Relaxed structures: AuCuSn2

A uniaxial stress strained AuCuSn2 along [001]. Positive strain is tensile. Indices refer to the conventional cell of the ordered crystal (C2/m). On the hexagonal axes of the simpler crystal in which Cu and Au aren't told apart, [001] is of the type <0001>. The atoms and the rest of the lattice relaxed, so that the only stress is the imposed one.

AuCuSn2 (C2/m), relaxed in SCAN (VASP):
{"group": "C2/m", "cell": {"a": 21.997, "b": 4.225, "c": 5.212, "beta": 90.04}, "sites": [["Au", "2b", 0, 0.5, 0], ["Au", "4i", 0.1674, 0, 0.4999], ["Cu", "2d", 0, 0.5, 0.5], ["Cu", "4i", 0.1664, 0, 0.9993], ["Sn", "4i", 0.0545, 0, 0.7344], ["Sn", "4i", 0.1121, 0.5, 0.2376], ["Sn", "4i", 0.2222, 0.5, 0.7684]]}

AuCuSn2 (C2/m), -1% uniaxial strain along [001], relaxed in PBE (VASP):
{"group": "C2/m", "cell": {"a": 22.627, "b": 4.309, "c": 5.29, "beta": 90.02}, "sites": [["Au", "2b", 0, 0.5, 0], ["Au", "4i", 0.1692, 0, 0.5009], ["Cu", "2d", 0, 0.5, 0.5], ["Cu", "4i", 0.1646, 0, 0.0014], ["Sn", "4i", 0.0555, 0, 0.2666], ["Sn", "4i", 0.1114, 0.5, 0.7598], ["Sn", "4i", 0.2222, 0.5, 0.2233]]}

AuCuSn2 (C2/m), -2% uniaxial strain along [001], relaxed in PBE (VASP):
{"group": "C2/m", "cell": {"a": 22.7, "b": 4.319, "c": 5.237, "beta": 90.03}, "sites": [["Au", "2b", 0, 0.5, 0], ["Au", "4i", 0.1693, 0, 0.5011], ["Cu", "2d", 0, 0.5, 0.5], ["Cu", "4i", 0.1645, 0, 0.0014], ["Sn", "4i", 0.0556, 0, 0.2667], ["Sn", "4i", 0.1113, 0.5, 0.7598], ["Sn", "4i", 0.2223, 0.5, 0.2233]]}

AuCuSn2 (C2/m), -3% uniaxial strain along [001], relaxed in PBE (VASP):
{"group": "C2/m", "cell": {"a": 22.775, "b": 4.33, "c": 5.183, "beta": 90.04}, "sites": [["Au", "2b", 0, 0.5, 0], ["Au", "4i", 0.1694, 0, 0.5011], ["Cu", "2d", 0, 0.5, 0.5], ["Cu", "4i", 0.1644, 0, 0.0014], ["Sn", "4i", 0.0557, 0, 0.2667], ["Sn", "4i", 0.1112, 0.5, 0.7596], ["Sn", "4i", 0.2223, 0.5, 0.223]]}

AuCuSn2 (C2/m), -3% uniaxial strain along [001], relaxed in SCAN (VASP):
{"group": "C2/m", "cell": {"a": 22.113, "b": 4.264, "c": 5.058, "beta": 90.02}, "sites": [["Au", "2b", 0, 0.5, 0], ["Au", "4i", 0.1671, 0, 0.5033], ["Cu", "2d", 0, 0.5, 0.5], ["Cu", "4i", 0.1668, 0, 0.0044], ["Sn", "4i", 0.0543, 0, 0.2668], ["Sn", "4i", 0.1123, 0.5, 0.7651], ["Sn", "4i", 0.2219, 0.5, 0.2331]]}

AuCuSn2 (C2/m), -3% uniaxial strain along [001], other dimensions held, relaxed in PBE (VASP):
{"group": "C2/m", "cell": {"a": 22.557, "b": 4.3, "c": 5.183, "beta": 90.01}, "sites": [["Au", "2b", 0, 0.5, 0], ["Au", "4i", 0.1695, 0, 0.5011], ["Cu", "2d", 0, 0.5, 0.5], ["Cu", "4i", 0.1642, 0, 0.0014], ["Sn", "4i", 0.0556, 0, 0.267], ["Sn", "4i", 0.1113, 0.5, 0.7594], ["Sn", "4i", 0.2222, 0.5, 0.2214]]}
